Relaxed structures: VTaCSi

Biaxial strain was applied to VTaCSi in the (0001) plane. Positive strain is tensile. The atoms and the rest of the lattice relaxed, so that the only stress is the imposed one.

VTaCSi (R3m), -1.2% biaxial strain in the (0001) plane, relaxed in PBE (GPAW):
{"group": "R3m", "cell": {"a": 3.004, "c": 19.735}, "sites": [["C", "3a", 0, 0, 0.2559], ["Si", "3a", 0, 0, 0.7458], ["Ta", "3a", 0, 0, 0.5232], ["V", "3a", 0, 0, 0.9751]]}

VTaCSi (R3m), +1.2% biaxial strain in the (0001) plane, relaxed in PBE (GPAW):
{"group": "R3m", "cell": {"a": 3.077, "c": 19.228}, "sites": [["C", "3a", 0, 0, 0.2557], ["Si", "3a", 0, 0, 0.7456], ["Ta", "3a", 0, 0, 0.5236], ["V", "3a", 0, 0, 0.9751]]}

VTaCSi (R3m), +2.4% biaxial strain in the (0001) plane, relaxed in PBE (GPAW):
{"group": "R3m", "cell": {"a": 3.113, "c": 18.967}, "sites": [["C", "3a", 0, 0, 0.2555], ["Si", "3a", 0, 0, 0.7455], ["Ta", "3a", 0, 0, 0.5238], ["V", "3a", 0, 0, 0.9752]]}

VTaCSi (R3m), +2.4% biaxial strain in the (0001) plane, other dimensions held, relaxed in PBE (GPAW):
{"group": "R3m", "cell": {"a": 3.113, "c": 19.491}, "sites": [["C", "3a", 0, 0, 0.2553], ["Si", "3a", 0, 0, 0.7461], ["Ta", "3a", 0, 0, 0.5245], ["V", "3a", 0, 0, 0.974]]}
